Relaxed structures: As2Te3

The amount of Mo in As2Te3 was varied, by putting it in place of one As atom (6-fold site) in cells of 30, 20 and 10 atoms. In each cell the atoms and the lattice relaxed.

Mo substituting for As (6-fold site) in As2Te3 (C2/m), 8.33% Mo, spin-polarized, relaxed in r2SCAN+rVV10 (VASP):
30
Lattice="7.2818 -6.0436 -0.0048 -7.2818 -6.0436 0.0048 0.8939 0 -9.9705" pbc="T T T"
Te -1.028 -8.023 -9.687
Te -1.028 -4.065 -9.687
Te 6.295 -6.044 -9.626
As 3.749 -6.044 -8.604
As -3.535 -8.047 -8.533
As -3.535 -4.04 -8.533
Te 1.122 -10.078 -7.09
Te 1.103 -6.044 -7.141
Te 1.122 -2.009 -7.09
Te 4.643 -8.057 -6.561
Te -2.631 -6.044 -6.606
Te 4.643 -4.03 -6.561
As 2.169 -8.033 -5.62
As -5.068 -6.044 -5.574
As 2.169 -4.054 -5.62
As -1.295 -8.132 -4.44
As 5.921 -6.044 -4.395
As -1.295 -3.955 -4.44
Te -3.681 -8.017 -3.299
Te 3.502 -6.044 -3.336
Te -3.681 -4.07 -3.299
Te -0.24 -10.093 -2.863
Te -0.343 -6.044 -2.862
Te -0.24 -1.994 -2.863
Mo -2.802 -6.044 -1.499
As 4.455 -8.034 -1.4
As 4.455 -4.053 -1.4
Te 1.893 -8.054 -0.32
Te -5.324 -6.044 -0.289
Te 1.893 -4.033 -0.32

Mo substituting for As (6-fold site) in As2Te3 (C2/m), 8.33% Mo, spin-polarized, relaxed in rev-vdW-DF2 (VASP):
30
Lattice="7.14 -6.1022 -0.0745 -7.14 -6.1022 0.0745 0.972 0 -9.8984" pbc="T T T"
Te -0.879 -8.07 -9.594
Te 6.324 -6.102 -9.571
Te -0.879 -4.134 -9.594
As 3.722 -6.102 -8.572
As -3.433 -8.138 -8.425
As -3.433 -4.066 -8.425
Te 1.102 -10.178 -7.072
Te 1.074 -6.102 -7.126
Te 1.102 -2.026 -7.072
Te 4.642 -8.133 -6.531
Te -2.482 -6.102 -6.483
Te 4.642 -4.072 -6.531
As 2.132 -8.108 -5.552
As 2.132 -4.097 -5.552
As -4.954 -6.102 -5.428
As -1.166 -8.205 -4.433
As 5.897 -6.102 -4.449
As -1.166 -4 -4.433
Te 3.437 -6.102 -3.373
Te -3.585 -8.076 -3.258
Te -3.585 -4.128 -3.258
Te -0.133 -10.194 -2.797
Te -0.271 -6.102 -2.786
Te -0.133 -2.01 -2.797
Mo -2.725 -6.102 -1.454
As 4.422 -8.115 -1.438
As 4.422 -4.09 -1.438
Te 1.798 -8.134 -0.374
Te 1.798 -4.07 -0.374
Te -5.242 -6.102 -0.286

Mo substituting for As (6-fold site) in As2Te3 (C2/m), 12.5% Mo, spin-polarized, relaxed in r2SCAN+rVV10 (VASP):
20
Lattice="-7.2405 2.027 0.0367 -0.0108 8.0738 -0.0028 0.941 -4.0352 -9.9271" pbc="T T T"
Te -0.981 0.052 -9.599
Te -0.976 3.999 -9.619
As -3.491 -0.013 -8.502
As -3.506 4.063 -8.506
Te -6.126 -0.012 -7.008
Te -6.122 4.06 -7.047
Te -2.6 2.022 -6.504
Te -2.578 6.061 -6.527
As -5.1 2.026 -5.579
As -5.012 6.067 -5.485
As -1.279 0.046 -4.439
As -1.279 4.002 -4.439
Te -3.655 -0.046 -3.276
Te -3.658 4.087 -3.281
Te -0.202 2.029 -2.858
Te -0.315 6.057 -2.833
Mo -2.788 6.057 -1.476
As -2.753 2.022 -1.354
Te -5.359 2.019 -0.311
Te -5.325 6.058 -0.29

Mo substituting for As (6-fold site) in As2Te3 (C2/m), 12.5% Mo, spin-polarized, relaxed in rev-vdW-DF2 (VASP):
20
Lattice="-7.0703 2.0504 0.1302 -0.0125 8.1598 0.0006 1.0472 -4.0825 -9.8519" pbc="T T T"
Te -0.802 0.074 -9.492
Te -0.795 4.007 -9.519
As -3.348 -0.029 -8.378
As -3.368 4.121 -8.376
Te -5.979 -0.01 -6.902
Te -5.975 4.095 -6.942
Te -2.416 2.04 -6.372
Te -2.41 6.123 -6.403
As -4.965 2.045 -5.413
As -4.9 6.134 -5.332
As -1.112 0.048 -4.417
As -1.097 4.046 -4.427
Te -3.527 -0.073 -3.217
Te -3.518 4.157 -3.219
Te -0.073 2.054 -2.778
Te -0.215 6.113 -2.722
Mo -2.688 6.119 -1.414
As -2.639 2.046 -1.332
Te -5.307 2.039 -0.276
Te -5.221 6.128 -0.279

Mo substituting for As (6-fold site) in As2Te3 (C2/m), 25% Mo, relaxed in r2SCAN+rVV10 (VASP):
10
Lattice="0 -3.8002 0 -7.2486 1.9001 0.1063 1.0468 0 -10.0609" pbc="T T T"
Te -0.881 0 -9.869
As -3.173 0 -8.285
Te -6.021 0 -7.242
Te -2.39 -1.9 -6.487
As -5.628 -1.9 -5.438
As -0.777 0 -4.594
Te -3.665 0 -3.331
Te -0.297 -1.9 -2.72
Mo -2.941 -1.9 -1.558
Te -5.236 -1.9 -0.248

Mo substituting for As (6-fold site) in As2Te3 (C2/m), 25% Mo, relaxed in rev-vdW-DF2 (VASP):
10
Lattice="0 -3.8167 0 -7.1142 1.9084 0.2163 1.18 0 -10.0608" pbc="T T T"
Te -0.703 0 -9.808
As -3.074 0 -8.233
Te -5.864 0 -7.18
Te -2.235 -1.908 -6.401
As -5.365 -1.908 -5.344
As -0.664 0 -4.561
Te -3.558 0 -3.303
Te -0.194 -1.908 -2.634
Mo -2.833 -1.908 -1.508
Te -5.182 -1.908 -0.249
